Relaxed structures: Mn2CoSn

Biaxial strain was applied to Mn2CoSn in the (111) plane. Positive strain is tensile. The atoms and the rest of the lattice relaxed, so that the only stress is the imposed one.

Mn2CoSn (F-43m), spin-polarized, relaxed in MS-PBEl (VASP):
{"group": "F-43m", "cell": {"a": 6.179}, "sites": [["Co", "4b", 0, 0, 0.5], ["Mn", "4a", 0, 0, 0], ["Mn", "4d", 0.25, 0.25, 0.75], ["Sn", "4c", 0.25, 0.25, 0.25]]}

Mn2CoSn (F-43m), -2% biaxial strain in the (111) plane, spin-polarized, relaxed in r2SCAN (our DFT code):
{"group": "R3m", "cell": {"a": 4.299, "c": 10.937}, "sites": [["Co", "3a", 0, 0, 0.4961], ["Mn", "3a", 0, 0, 0.002], ["Mn", "3a", 0, 0, 0.754], ["Sn", "3a", 0, 0, 0.2479]]}

Mn2CoSn (F-43m), -2% biaxial strain in the (111) plane, spin-polarized, relaxed in PBEsol (our DFT code) (doubtful):
{"group": "R3m", "cell": {"a": 4.101, "c": 10.41}, "sites": [["Co", "3a", 0, 0, 0.498], ["Mn", "3a", 0, 0, 0.0037], ["Mn", "3a", 0, 0, 0.7485], ["Sn", "3a", 0, 0, 0.2498]]}

Mn2CoSn (F-43m), -2% biaxial strain in the (111) plane, spin-polarized, relaxed in MS-PBEl (VASP):
{"group": "R3m", "cell": {"a": 4.282, "c": 10.862}, "sites": [["Co", "3a", 0, 0, 0.4966], ["Mn", "3a", 0, 0, 0.0021], ["Mn", "3a", 0, 0, 0.753], ["Sn", "3a", 0, 0, 0.2484]]}

Mn2CoSn (F-43m), -2% biaxial strain in the (111) plane, spin-polarized, relaxed in HSE06 (our DFT code):
{"group": "R3m", "cell": {"a": 4.326, "c": 10.988}, "sites": [["Co", "3a", 0, 0, 0.4963], ["Mn", "3a", 0, 0, 0.0017], ["Mn", "3a", 0, 0, 0.7541], ["Sn", "3a", 0, 0, 0.248]]}

Mn2CoSn (F-43m), -1% biaxial strain in the (111) plane, spin-polarized, relaxed in r2SCAN (our DFT code):
{"group": "R3m", "cell": {"a": 4.343, "c": 10.828}, "sites": [["Co", "3a", 0, 0, 0.4984], ["Mn", "3a", 0, 0, 0.0009], ["Mn", "3a", 0, 0, 0.7516], ["Sn", "3a", 0, 0, 0.2491]]}

Mn2CoSn (F-43m), -1% biaxial strain in the (111) plane, spin-polarized, relaxed in PBEsol (our DFT code) (doubtful):
{"group": "R3m", "cell": {"a": 4.142, "c": 10.326}, "sites": [["Co", "3a", 0, 0, 0.501], ["Mn", "3a", 0, 0, 0.2508], ["Mn", "3a", 0, 0, 0.9981], ["Sn", "3a", 0, 0, 0.7501]]}

Mn2CoSn (F-43m), -1% biaxial strain in the (111) plane, spin-polarized, relaxed in MS-PBEl (VASP):
{"group": "R3m", "cell": {"a": 4.326, "c": 10.802}, "sites": [["Co", "3a", 0, 0, 0.5025], ["Mn", "3a", 0, 0, 0.2477], ["Mn", "3a", 0, 0, 0.9986], ["Sn", "3a", 0, 0, 0.7512]]}

Mn2CoSn (F-43m), -1% biaxial strain in the (111) plane, spin-polarized, relaxed in HSE06 (our DFT code):
{"group": "R3m", "cell": {"a": 4.37, "c": 10.891}, "sites": [["Co", "3a", 0, 0, 0.5016], ["Mn", "3a", 0, 0, 0.2482], ["Mn", "3a", 0, 0, 0.9992], ["Sn", "3a", 0, 0, 0.7509]]}

Mn2CoSn (F-43m), +1% biaxial strain in the (111) plane, spin-polarized, relaxed in r2SCAN (our DFT code):
{"group": "R3m", "cell": {"a": 4.431, "c": 10.675}, "sites": [["Co", "3a", 0, 0, 0.5013], ["Mn", "3a", 0, 0, 0.7486], ["Mn", "3a", 0, 0, 0.9992], ["Sn", "3a", 0, 0, 0.2508]]}

Mn2CoSn (F-43m), +1% biaxial strain in the (111) plane, spin-polarized, relaxed in PBEsol (our DFT code) (doubtful):
{"group": "R3m", "cell": {"a": 4.226, "c": 10.183}, "sites": [["Co", "3a", 0, 0, 0.5009], ["Mn", "3a", 0, 0, 0.7508], ["Mn", "3a", 0, 0, 0.9982], ["Sn", "3a", 0, 0, 0.2501]]}

Mn2CoSn (F-43m), +1% biaxial strain in the (111) plane, spin-polarized, relaxed in MS-PBEl (VASP):
{"group": "R3m", "cell": {"a": 4.413, "c": 10.652}, "sites": [["Co", "3a", 0, 0, 0.5012], ["Mn", "3a", 0, 0, 0.7483], ["Mn", "3a", 0, 0, 0.9996], ["Sn", "3a", 0, 0, 0.2508]]}

Mn2CoSn (F-43m), +1% biaxial strain in the (111) plane, spin-polarized, relaxed in HSE06 (our DFT code):
{"group": "R3m", "cell": {"a": 4.459, "c": 10.763}, "sites": [["Co", "3a", 0, 0, 0.5013], ["Mn", "3a", 0, 0, 0.7485], ["Mn", "3a", 0, 0, 0.9993], ["Sn", "3a", 0, 0, 0.2508]]}

Mn2CoSn (F-43m), +2% biaxial strain in the (111) plane, spin-polarized, relaxed in r2SCAN (our DFT code):
{"group": "R3m", "cell": {"a": 4.475, "c": 10.615}, "sites": [["Co", "3a", 0, 0, 0.5026], ["Mn", "3a", 0, 0, 0.7472], ["Mn", "3a", 0, 0, 0.9985], ["Sn", "3a", 0, 0, 0.2517]]}

Mn2CoSn (F-43m), +2% biaxial strain in the (111) plane, spin-polarized, relaxed in PBEsol (our DFT code) (doubtful):
{"group": "R3m", "cell": {"a": 4.268, "c": 10.131}, "sites": [["Co", "3a", 0, 0, 0.5017], ["Mn", "3a", 0, 0, 0.7513], ["Mn", "3a", 0, 0, 0.9968], ["Sn", "3a", 0, 0, 0.2502]]}

Mn2CoSn (F-43m), +2% biaxial strain in the (111) plane, spin-polarized, relaxed in MS-PBEl (VASP):
{"group": "R3m", "cell": {"a": 4.457, "c": 10.606}, "sites": [["Co", "3a", 0, 0, 0.5025], ["Mn", "3a", 0, 0, 0.7473], ["Mn", "3a", 0, 0, 0.9987], ["Sn", "3a", 0, 0, 0.2515]]}

Mn2CoSn (F-43m), +2% biaxial strain in the (111) plane, spin-polarized, relaxed in HSE06 (our DFT code):
{"group": "R3m", "cell": {"a": 4.503, "c": 10.779}, "sites": [["Co", "3a", 0, 0, 0.5026], ["Mn", "3a", 0, 0, 0.7475], ["Mn", "3a", 0, 0, 0.9988], ["Sn", "3a", 0, 0, 0.2511]]}

Mn2CoSn (F-43m), +2% biaxial strain in the (111) plane, other dimensions held, spin-polarized, relaxed in r2SCAN (our DFT code):
{"group": "R3m", "cell": {"a": 4.475, "c": 10.745}, "sites": [["Co", "3a", 0, 0, 0.5017], ["Mn", "3a", 0, 0, 0.7481], ["Mn", "3a", 0, 0, 0.9991], ["Sn", "3a", 0, 0, 0.2511]]}

Mn2CoSn (F-43m), +2% biaxial strain in the (111) plane, other dimensions held, spin-polarized, relaxed in MS-PBEl (VASP):
{"group": "R3m", "cell": {"a": 4.457, "c": 10.702}, "sites": [["Co", "3a", 0, 0, 0.5021], ["Mn", "3a", 0, 0, 0.748], ["Mn", "3a", 0, 0, 0.9988], ["Sn", "3a", 0, 0, 0.2511]]}

Mn2CoSn (F-43m), +2% biaxial strain in the (111) plane, other dimensions held, spin-polarized, relaxed in HSE06 (our DFT code):
{"group": "R3m", "cell": {"a": 4.503, "c": 10.813}, "sites": [["Co", "3a", 0, 0, 0.5024], ["Mn", "3a", 0, 0, 0.7477], ["Mn", "3a", 0, 0, 0.9989], ["Sn", "3a", 0, 0, 0.251]]}
